LiSbMn2O6 (P4mm)

The starting structure is that of NaBiTi2O6 (Cmm2), with Ti replaced by Mn, Na replaced by Li, and Bi replaced by Sb.

Method
VASP relaxed the atoms and the lattice in PBE+U, with PBE PAW potentials (Li_sv, O, Mn_pv, Sb), a 520 eV cutoff, Gaussian smearing of 0.05 eV, U = 3.9 eV on Mn d and 4×4×6 k-points along the computed cell's own vectors. r2SCAN was run once at that geometry, with no U, from the same starting spins. The spins are collinear and spin–orbit coupling is left out, so no moment has an orbital part. An atom's moment is the part within a sphere round it, so the atoms' moments needn't add up to the cell's. In a test, such moments on V to Ni lay typically 0.2 to 0.4 μB from measured ordered moments. In a test, a search of spin orders like the one below ended with antiparallel spins for three in four known antiferromagnets, and with parallel ones for seven in eight ferromagnets.

Computing times, on virtual CPUs of a shared Intel Xeon server
Method | k-points | Work | Runs | Total CPU time
PBE+U (VASP) | 4×4×6 | 1 cell of 10 atoms, relaxed | 8 | 52 min
r2SCAN (VASP) | 4×4×6 | 1 cell of 10 atoms, fixed geometry | 1 | 8.1 min
A total includes any relaxation, mostly from another method's geometry, and further runs for band edges, spin states, other properties or references, whose cells and meshes can differ.

A machine-learned potential finds that the relaxed structure, once disturbed, distorts and gains about 169 meV per atom or more. In a metal, r2SCAN tends to overstate moments. The PBE+U formation energy is against the pure elements, each relaxed by the same method but with no U on Mn. It includes the fitted corrections of Wang et al. (2021) that the Materials Project uses: −0.687 eV for each O and −1.668 eV for each Mn. In a test on known compounds, such values lay typically 0.05 eV per atom from measured enthalpies, and over 0.18 in one case of ten. It doesn't show whether the crystal is stable against other compounds.

Results
Net spin moment of the 10-atom cell: PBE+U gives 6.04 μB, r2SCAN gives 6.02 μB
Formation energy: PBE+U gives −1.722 eV/atom
Volume: PBE+U gives 11.68 Å³ per atom

In PBE+U the state given has parallel spins, and no gap or one of under 0.1 eV. Its spins started with sizes of 5 μB on Mn. The crystal was first relaxed from a start with parallel spins, and two other patterns of signs were then tried at that geometry. The first state is the one given. The nearest other had antiparallel spins that cancel, and lay 40 meV per atom of Mn above it. An order that wasn't tried may lie lower. The relaxation kept the symmetry of the atoms and their starting spins. Any distortions of under 0.02 Å were then averaged out. The crystal started in the space group Cmm2 and ended in P4mm.

Structure
The crystal is tetragonal (P4mm). Its 10-atom cell in POSCAR format:
LiSbMn2O6
1.0
3.7372 -3.7372 0
3.7372 3.7372 0
0 0 4.183
Li O Mn Sb
1 6 2 1
Direct
0 0 0.306
0 0.5 0.5681
0.5 0 0.5681
0.743 0.743 0.0918
0.257 0.257 0.0918
0.257 0.743 0.0918
0.743 0.257 0.0918
0 0.5 0.992
0.5 0 0.992
0.5 0.5 0.3866

Spin moments in μB, in the same order of atoms:
PBE+U: 0.00 −0.07 −0.07 −0.08 −0.08 −0.08 −0.08 3.18 3.18 0.01
r2SCAN: 0.00 0.09 0.09 −0.02 −0.02 −0.02 −0.02 2.84 2.84 0.03